Triclinic C11H24Cl6Al2Te2 from first principles

C11H24Cl6Al2Te2 was modelled from C11H24Cl6Ga2Te2 (P-1) by replacing Ga by Al.

How was it computed?
VASP relaxed the cell in HSE06+D3, with PBE PAW potentials (H, C, Al, Cl, Te_GW), a 520 eV cutoff, Gaussian smearing of 0.02 eV, 25% exact exchange screened at 0.2 1/Å, and energies, forces and stresses corrected to twice the k-points along each axis by r2SCAN's change. A copy was also relaxed with r2SCAN+D3(BJ) (our DFT code).

Computing times, on virtual CPUs of a shared AMD EPYC server
Method | k-points | One run
HSE06+D3 (VASP) | 3×2×2 | not given
r2SCAN+D3(BJ) (our DFT code) | 3×2×2 | 88 s on 4 CPUs
mBEEF (VASP) | 3×2×2 | not given
r2SCAN+rVV10 (VASP) | 3×2×2 | not given
LC-ωPBE (our DFT code) | 2×1×1 | 1.9 min on 4 CPUs
One run is the wall time to compute the 90-atom cell from scratch, at fixed geometry with those k-points, plus any analysis of its bands, orbitals and charges, which differs between methods. Semilocal runs correct the energies, forces and stresses of HSE06+D3 (VASP) for a coarse k-mesh, and a single run's time leaves them out.

Spin-orbit coupling is left out of the properties listed below, though the crystal holds Te. The formation energy's elemental references include diamond-cubic C. HSE06+D3 (VASP): In tests on layered crystals, this functional mostly had a layer's own lattice within 1%, but put the layers 2 to 3% too far apart. The HSE06+D3 k-mesh is coarse, which can put its gap about 0.05 eV off.

What does the calculation predict?
Band gap (eV): HSE06+D3 gives 5.26, r2SCAN+D3(BJ) gives 4.40
Formation energy (eV/atom): r2SCAN+D3(BJ) gives −0.455
Volume per atom (Å³): HSE06+D3 gives 13.37, r2SCAN+D3(BJ) gives 13.01
Harmonic-mean hole mass (m_e): r2SCAN+D3(BJ) gives 7.56

In HSE06+D3 the conduction edge is mainly Te p and C p. LC-ωPBE typically makes a semiconductor's gap 4.5 eV too wide. The hybrid LC-ωPBE in our DFT code disagrees on the band gap, giving 10.51 eV.

What is known of its stability?
At 0 K, rVV10 in our DFT code finds almost no stiffness against one strain.

Where are the atoms?
The crystal is triclinic (P-1). Its primitive cell in POSCAR format:
C11H24Cl6Al2Te2
1.0
6.5725 -0.106 0.0822
1.2439 12.7298 -0.0685
0.5438 1.3726 14.3576
H C Cl Al Te
48 22 12 4 4
Direct
0.0138 0.6262 0.2261
0.9862 0.3738 0.7739
0.7576 0.6396 0.2674
0.2424 0.3604 0.7326
0.8192 0.5853 0.1602
0.1808 0.4147 0.8398
0.9727 0.4114 0.4229
0.0273 0.5886 0.5771
0.8474 0.5383 0.4195
0.1526 0.4617 0.5805
0.1061 0.5228 0.3818
0.8939 0.4772 0.6182
0.6972 0.3494 0.3214
0.3028 0.6506 0.6786
0.6342 0.4262 0.2166
0.3658 0.5738 0.7834
0.5722 0.4759 0.3254
0.4278 0.5241 0.6746
0.1933 0.2724 0.3719
0.8067 0.7276 0.6281
0.9724 0.2353 0.3209
0.0276 0.7647 0.6791
0.4181 0.1716 0.2655
0.5819 0.8284 0.7345
0.2109 0.1446 0.202
0.7891 0.8554 0.798
0.0668 0.0364 0.3372
0.9332 0.9636 0.6628
0.2558 0.0711 0.4093
0.7442 0.9289 0.5907
0.008 0.9854 0.1885
0.992 0.0146 0.8115
0.9849 0.8588 0.2476
0.0151 0.1412 0.7524
0.994 0.876 0.1247
0.006 0.124 0.8753
0.5155 0.7483 0.1742
0.4845 0.2517 0.8258
0.2893 0.7354 0.1181
0.7107 0.2646 0.8819
0.2919 0.7168 0.2408
0.7081 0.2832 0.7592
0.3394 0.028 0.0986
0.6606 0.972 0.9014
0.3234 0.9182 0.0348
0.6766 0.0818 0.9652
0.5463 0.9307 0.0948
0.4537 0.0693 0.9052
0.8871 0.4813 0.2851
0.1129 0.5187 0.7149
0.87 0.5888 0.2306
0.13 0.4112 0.7694
0.9599 0.4879 0.3825
0.0401 0.5121 0.6175
0.6879 0.429 0.2866
0.3121 0.571 0.7134
0.1323 0.2508 0.308
0.8677 0.7492 0.692
0.2566 0.157 0.2716
0.7434 0.843 0.7284
0.2223 0.0599 0.3378
0.7777 0.9401 0.6622
0.2853 0.8803 0.1814
0.7147 0.1197 0.8186
0.0553 0.9018 0.1873
0.9447 0.0982 0.8127
0.3499 0.7637 0.1797
0.6501 0.2363 0.8203
0.3802 0.9436 0.0985
0.6198 0.0564 0.9015
0.7524 0.4276 0.0073
0.2476 0.5724 0.9927
0.7649 0.1849 0.1444
0.2351 0.8151 0.8556
0.1901 0.2419 0.9984
0.8099 0.7581 0.0016
0.3229 0.8774 0.5645
0.6771 0.1226 0.4355
0.9542 0.7876 0.4303
0.0458 0.2124 0.5697
0.4397 0.6491 0.4439
0.5603 0.3509 0.5561
0.9387 0.3064 0.0783
0.0613 0.6936 0.9217
0.2714 0.7977 0.4457
0.7286 0.2023 0.5543
0.1318 0.3892 0.2117
0.8682 0.6108 0.7883
0.4245 0.9266 0.3063
0.5755 0.0734 0.6937